Relaxed structures: RuNbN2

Hydrostatic pressure was applied to RuNbN2. The atoms and the lattice relaxed at each pressure.

RuNbN2 (P3m1), at 3 GPa, relaxed in PBE (VASP):
{"group": "P3m1", "cell": {"a": 3.267, "c": 5.38}, "sites": [["N", "1b", "1/3", "2/3", 0.4101], ["N", "1c", "2/3", "1/3", 0.8592], ["Nb", "1b", "1/3", "2/3", 0.0403], ["Ru", "1c", "2/3", "1/3", 0.4604]]}

RuNbN2 (P3m1), at 6 GPa, relaxed in PBE (VASP):
{"group": "P3m1", "cell": {"a": 3.254, "c": 5.355}, "sites": [["N", "1b", "1/3", "2/3", 0.411], ["N", "1c", "2/3", "1/3", 0.858], ["Nb", "1b", "1/3", "2/3", 0.04], ["Ru", "1c", "2/3", "1/3", 0.461]]}

RuNbN2 (P3m1), at 9 GPa, relaxed in PBE (VASP):
{"group": "P3m1", "cell": {"a": 3.243, "c": 5.331}, "sites": [["N", "1b", "1/3", "2/3", 0.4118], ["N", "1c", "2/3", "1/3", 0.8571], ["Nb", "1b", "1/3", "2/3", 0.0397], ["Ru", "1c", "2/3", "1/3", 0.4614]]}
